Crystal record: Cr5Al (P4/mmm)

The starting structure is a calculated one from the Alexandria database (agm003195563).

Our DFT code relaxed the cell in r2SCAN, with our DFT code's soft PAW datasets, plane waves to 500 eV, Gaussian smearing of 0.1 eV. A copy was also relaxed with the machine-learned potential SevenNet-l3i5.

Computing times, on virtual CPUs of a shared AMD EPYC server
Method | k-points | One run
r2SCAN (our DFT code) | 14×14×5 | 84 s on 1 CPU
r2SCAN (VASP) | 14×14×5 | not given
r2SCAN+SOC (VASP) | 14×14×5 | not given
r2SCAN+rVV10 (VASP) | 14×14×5 | not given
MS-B86bl (VASP) | 14×14×5 | not given
HSE06 (VASP) | 12×12×4 | not given
SevenNet-l3i5 | n/a | under 1 s on 1 CPU
PBEsol+DMFT (w2dynamics) | 16×16×6 | not given
One run is the wall time to compute the 6-atom cell from scratch, at fixed geometry with those k-points, plus any analysis of its bands, orbitals and charges, which differs between methods. HSE06 (VASP) takes its exact exchange from every second k-point along each axis. DMFT's k-points and times are for primitive cells, which can have fewer atoms, and one run covers its bands and all the iterations of its loop.

r2SCAN tends to overstate a metal's moments. Bulk Cr5Al was computed with parallel spins. At its relaxed geometry under PBEsol, the lower of two antiparallel starts ends about 25 meV per magnetic atom higher, and no other order was tried. That test may not hold for r2SCAN, which finds much larger moments.

Tetragonal, P4/mmm (No. 123), with a = 2.981 Å, c = 8.916 Å
Al 1d (1/2, 1/2, 1/2)
Cr 1a (0, 0, 0), 2g (0, 0, 0.325), 2h (1/2, 1/2, 0.168)

Property | Method and value
Formation energy (eV/atom) | SevenNet-l3i5 gives −0.034
Volume per atom (Å³) | SevenNet-l3i5 gives 12.27
Bulk modulus (GPa) | SevenNet-l3i5 gives 209

The hybrid HSE06 in our DFT code has no result, as its electronic state failed the program's own checks. Dynamical mean-field theory (PBEsol+DMFT in w2dynamics; U = 4.5 eV and J = 0.7 eV on Cr d) describes the paramagnet at 600 K. Such results depend on U and J. The paramagnet is a metal whose quasiparticles are damped, so its mass enhancement is rough. It has a mass enhancement of 2.0 and unscreened d moments of up to 1.1 μB.

At 0 K, r2SCAN finds no imaginary vibration at the zone centre.